TiSnVS6 (R3)

TiSnVS6 was derived from TiSnTaS6 (R3; itself made from SnS2 by substitution) by replacing Ta by V.

How was it computed?
r2SCAN+D3(BJ): meta-GGA DFT, gave the structure
HSE06+D3(BJ): hybrid DFT, relaxed for itself
rVV10: plane-wave DFT, relaxed for itself

Computing times, on virtual CPUs of a shared AMD EPYC server
Method | k-points | One run
r2SCAN+D3(BJ) | 6×6×6 | 53 s on 1 CPU
rVV10 | 6×6×6 | 39 s on 1 CPU
r2SCAN+rVV10+SOC | 6×6×6 | 68 s on 2 CPUs
HSE12s | 6×6×6 | 84 s on 4 CPUs
HSE06+D3(BJ) | 6×6×6 | 79 s on 4 CPUs
PBEsol+DMFT (w2dynamics) | 8×8×8 | not given
One run is the wall time to compute the 9-atom cell from scratch, at fixed geometry with those k-points, plus any analysis of its bands, orbitals and charges, which differs between methods. DMFT's k-points and times are for primitive cells, which can have fewer atoms, and one run covers its bands and all the iterations of its loop.

The formation energy's elemental references include the S8 molecule. HSE06+D3(BJ): In tests on layered crystals, this functional made a layer's own lattice about 1% too small, and put the layers about 3% too close. HSE06+D3(BJ) tends to make a metal's bands too wide and its moments too large, so a GGA is often nearer to measurement. The density of states is a broadened average over interpolated bands, and can be 20% or more from the value at the Fermi level itself.

Where are the atoms?
The crystal is trigonal (R3). Its primitive cell in fractional coordinates:
a, b, c = 6.665, 6.665, 6.665 Å; α, β, γ = 54.27°, 54.27°, 54.27°
S 0.085 0.4325 0.727
S 0.5557 0.2675 0.9318
S 0.727 0.085 0.4325
S 0.2675 0.9318 0.5557
S 0.4325 0.727 0.085
S 0.9318 0.5557 0.2675
Ti 0.6564 0.6564 0.6564
Sn 0.9967 0.9967 0.9967
V 0.3474 0.3474 0.3474

What does the calculation predict?
Formation energy (eV/atom): r2SCAN+D3(BJ) gives −0.989, HSE06+D3(BJ) gives −0.955, rVV10 gives −0.901
Volume per atom (Å³): r2SCAN+D3(BJ) gives 20.15, HSE06+D3(BJ) gives 18.89, rVV10 gives 20.91
Bulk modulus (GPa): r2SCAN+D3(BJ) gives 38, HSE06+D3(BJ) gives 45, rVV10 gives 38
Density of states at E_F (states/eV per atom): r2SCAN+D3(BJ) gives 0.30, HSE06+D3(BJ) gives 0.20, rVV10 gives 0.29

It has no band gap in r2SCAN+D3(BJ), and the states at the Fermi level are mainly V d and S p. It has none in HSE12s or HSE06+D3(BJ) either. Dynamical mean-field theory (PBEsol+DMFT in w2dynamics; U = 3.7 eV and J = 0.57 eV on Ti d; U = 4.9 eV and J = 0.64 eV on V d; a static U of 3 eV on S p) describes the paramagnet at 600 K. Such results depend on U and J, and some true Mott insulators stay metals. The paramagnet is a Fermi liquid. It has a mass enhancement of 1.4 and no large unscreened d moment.

What is known of its stability?
At 0 K, rVV10 finds no imaginary vibration at the zone centre.